Crystal record: Cd6S3Se2Te (P4/mmm)

This crystal was built from Pb6S3Se2Te (P4/mmm; itself made from Pb2SSe by substitution) by replacing Pb by Cd.

VASP relaxed the cell in PBE, with PBE PAW potentials (S, Se, Cd, Te), a 450 eV cutoff, Gaussian smearing of 0.1 eV. A copy was also relaxed with the machine-learned potential PET-MAD-S 1.6.

Computing times, on virtual CPUs of a shared server
Method | k-points | One run
PBE (VASP) | 7×7×2 | 4.8 min on 1 CPU
PET-MAD-S 1.6 | n/a | under 1 s on 1 CPU
One run is the wall time to compute the 12-atom cell from scratch, at fixed geometry with those k-points, plus any analysis of its bands, orbitals and charges, which differs between methods.

A machine-learned potential finds that this structure, once disturbed, distorts and gains at least 67 meV per atom. The density of states is a broadened average over interpolated bands, and can be 20% or more from the value at the Fermi level itself. The orbitals' densities at the program's own Fermi level add up to more than the PBE density of states. Two such values in three are over 10% too low, and some by half. The formation energy's elemental references include the S8 molecule.

{"space_group": "P4/mmm (No. 123)", "abc_angstrom": [4.034, 4.034, 17.105], "angles": [90, 90, 90], "sites": [["S", "2g", 0, 0, 0.1731], ["S", "1b", 0, 0, 0.5], ["Se", "2h", 0.5, 0.5, 0.3373], ["Te", "1c", 0.5, 0.5, 0], ["Cd", "1a", 0, 0, 0], ["Cd", "2h", 0.5, 0.5, 0.1763], ["Cd", "2g", 0, 0, 0.3363], ["Cd", "1d", 0.5, 0.5, 0.5]]}

Formation energy (eV/atom): PBE gives −0.411, PET-MAD-S 1.6 gives −0.616
Volume per atom (Å³): PBE gives 23.20, PET-MAD-S 1.6 gives 22.54
Bulk modulus (GPa): PET-MAD-S 1.6 gives 67
Density of states within 0.4 eV of E_F (states/eV per atom): PBE gives 0.16

It has no band gap in PBE.

At 0 K, PET-MAD-S 1.6 finds it unstable, with imaginary vibration at the zone centre (down to 47i cm⁻¹).